Relaxed structures: YZnPO

In YZnPO, every P atom was replaced by As or Sb. Each began in the structure of YZnPO, and the atoms and the lattice relaxed within its symmetry.

YZnSbO (P4/nmm), relaxed in PBEsol (Quantum ESPRESSO):
{"group": "P4/nmm", "origin": 2, "cell": {"a": 4.028, "c": 9.295}, "sites": [["O", "2b", 0.25, 0.75, 0.5], ["Sb", "2c", 0.25, 0.25, 0.1916], ["Y", "2c", 0.25, 0.25, 0.61], ["Zn", "2a", 0.25, 0.75, 0]]}

YZnAsO (P4/nmm), held on the lattice of YZnPO, relaxed in r2SCAN (VASP):
{"group": "P4/nmm", "origin": 2, "cell": {"a": 3.882, "c": 8.669}, "sites": [["As", "2c", 0.25, 0.25, 0.1839], ["O", "2b", 0.25, 0.75, 0.5], ["Y", "2c", 0.25, 0.25, 0.6259], ["Zn", "2a", 0.25, 0.75, 0]]}

YZnAsO (P4/nmm), held on the lattice of YZnPO, relaxed in PBEsol (Quantum ESPRESSO):
{"group": "P4/nmm", "origin": 2, "cell": {"a": 3.849, "c": 8.535}, "sites": [["As", "2c", 0.25, 0.25, 0.1883], ["O", "2b", 0.25, 0.75, 0.5], ["Y", "2c", 0.25, 0.25, 0.6277], ["Zn", "2a", 0.25, 0.75, 0]]}
